Computed properties of TaSi5C5Sn (P3)

This crystal was modelled from GeSi5C5Sn (P3; itself made from SiC by substitution) by replacing Ge by Ta.

How was it computed?
VASP relaxed the cell in PBE, with PBE PAW potentials (C, Si, Sn_d, Ta_pv), a 520 eV cutoff, Gaussian smearing of 0.1 eV. A copy was also relaxed with the machine-learned potential PET-OMat-S.

Computing times, on virtual CPUs of a shared server
Method | k-points | One run
PBE (VASP) | 6×6×6 | 3.5 min on 1 CPU
PET-OMat-S | n/a | under 1 s on 1 CPU
One run is the wall time to compute the 12-atom cell from scratch, at fixed geometry with those k-points, plus any analysis of its bands, orbitals and charges, which differs between methods.

An atom moved by 1.0 Å as the cell relaxed, so its bonds may not be those that it was built with. The density of states is a broadened average over interpolated bands, and can be 20% or more from the value at the Fermi level itself. The formation energy's elemental references include diamond-cubic C.

Where are the atoms?
The crystal is trigonal, P3 (No. 143), with a = 5.817 Å, c = 5.091 Å. Its sites are C 3d (0.2933, 0.3293, 0.088), 1a (0, 0, 0.591), 1c (2/3, 1/3, 0.537); Si 3d (0.3254, 0.2939, 0.472), 1a (0, 0, 0.965), 1b (1/3, 2/3, 0.252); Ta 1b (1/3, 2/3, 0.757); Sn 1c (2/3, 1/3, 0.969).

What does the calculation predict?
Property | PBE | PET-OMat-S
Formation energy (eV/atom) | 0.364 | 0.376
Volume per atom (Å³) | 12.43 | 12.37
Bulk modulus (GPa) | n/a | 167
Density of states within 0.4 eV of E_F (states/eV per atom) | 0.24 | n/a

It has no band gap in PBE.

What is known of its stability?
At 0 K, PET-OMat-S finds no imaginary vibration in a supercell of 24 atoms. In PBE it is unstable against its elements.